Relaxed structures: InScZnO4

Biaxial strain was applied to InScZnO4 in the (11-20) plane. Positive strain is tensile. The atoms and the rest of the lattice relaxed, so that the only stress is the imposed one.

InScZnO4 (R3m), -1.6% biaxial strain in the (11-20) plane, relaxed in PBEsol (VASP):
{"group": "Cm", "cell": {"a": 5.796, "b": 3.458, "c": 8.881, "beta": 102.56}, "sites": [["In", "2a", 0.0008, 0, 0.9997], ["O", "2a", 0.1371, 0, 0.3956], ["O", "2a", 0.2036, 0.5, 0.1129], ["O", "2a", 0.294, 0, 0.8783], ["O", "2a", 0.3726, 0.5, 0.6358], ["Sc", "2a", 0.2121, 0, 0.6393], ["Zn", "2a", 0.2798, 0.5, 0.3385]]}

InScZnO4 (R3m), -0.8% biaxial strain in the (11-20) plane, relaxed in PBEsol (VASP):
{"group": "Cm", "cell": {"a": 5.843, "b": 3.429, "c": 8.953, "beta": 102.56}, "sites": [["In", "2a", 0.0001, 0, 0.9991], ["O", "2a", 0.1347, 0, 0.3967], ["O", "2a", 0.204, 0.5, 0.113], ["O", "2a", 0.2932, 0, 0.8779], ["O", "2a", 0.3759, 0.5, 0.6363], ["Sc", "2a", 0.2127, 0, 0.6395], ["Zn", "2a", 0.2794, 0.5, 0.3375]]}

InScZnO4 (R3m), +0.8% biaxial strain in the (11-20) plane, relaxed in PBEsol (VASP):
{"group": "Cm", "cell": {"a": 5.937, "b": 3.373, "c": 9.098, "beta": 102.56}, "sites": [["In", "2a", 0.499, 0.5, 0.9981], ["O", "2a", 0.1306, 0, 0.3986], ["O", "2a", 0.2045, 0.5, 0.1132], ["O", "2a", 0.2919, 0, 0.8772], ["O", "2a", 0.3817, 0.5, 0.6372], ["Sc", "2a", 0.2137, 0, 0.6397], ["Zn", "2a", 0.2785, 0.5, 0.336]]}

InScZnO4 (R3m), +1.6% biaxial strain in the (11-20) plane, relaxed in PBEsol (VASP):
{"group": "Cm", "cell": {"a": 5.984, "b": 3.348, "c": 9.17, "beta": 102.56}, "sites": [["In", "2a", 0.0016, 0, 0.0023], ["O", "2a", 0.1157, 0, 0.3624], ["O", "2a", 0.2085, 0.5, 0.1232], ["O", "2a", 0.2954, 0, 0.8867], ["O", "2a", 0.371, 0.5, 0.6005], ["Sc", "2a", 0.2859, 0.5, 0.3602], ["Zn", "2a", 0.2219, 0, 0.6648]]}

InScZnO4 (R3m), +1.6% biaxial strain in the (11-20) plane, other dimensions held, relaxed in PBEsol (VASP):
{"group": "Cm", "cell": {"a": 5.984, "b": 3.401, "c": 9.17, "beta": 102.56}, "sites": [["In", "2a", 0.0011, 0, 0.0022], ["O", "2a", 0.1182, 0, 0.3625], ["O", "2a", 0.2078, 0.5, 0.1226], ["O", "2a", 0.2958, 0, 0.8872], ["O", "2a", 0.369, 0.5, 0.6008], ["Sc", "2a", 0.2862, 0.5, 0.3602], ["Zn", "2a", 0.2218, 0, 0.6646]]}
